Relaxed structures: PdNi

Films of PdNi with (11-20) faces were cut to different thicknesses. Each has the bulk's composition, and bare surfaces. Indices refer to the conventional cell of the ordered crystal (R-3m). On the cubic axes of the simpler crystal in which Ni and Pd aren't told apart, (11-20) is of the type {110}. The in-plane lattice was held at the bulk's, and all atoms relaxed.

The (11-20) surface of PdNi (R-3m), 9.3 Å film, spin-polarized, relaxed in PBEsol (VASP):
14
Lattice="4.4421 0 0 -1.5837 4.3124 0 0 0 20.9571" pbc="T T F"
Pd -0.792 2.156 6.476
Ni 2.221 0 6.817
Pd 0 0 7.772
Ni 1.429 2.156 7.853
Pd -0.792 2.156 9.139
Ni 2.221 0 9.224
Pd 0 0 10.479
Ni 1.429 2.156 10.479
Ni 2.221 0 11.733
Pd -0.792 2.156 11.818
Ni 1.429 2.156 13.105
Pd 0 0 13.186
Ni 2.221 0 14.14
Pd -0.792 2.156 14.481
